Relaxed structures: Si

Films of Si with (111) faces were cut to different thicknesses. Hydrogen caps every broken bond. The in-plane lattice was held at the bulk's, and all atoms relaxed.

The (111) surface of Si (Fd-3m), 6.3 Å film, hydrogen-capped, relaxed in PBE (GPAW):
6
Lattice="3.8717 0 0 -1.9358 3.353 0 0 0 19.8861" pbc="T T F"
H 0 2.235 6.492
Si 0 2.235 8
Si 0 0 8.761
Si 0 0 11.125
Si 1.936 1.118 11.886
H 1.936 1.118 13.394
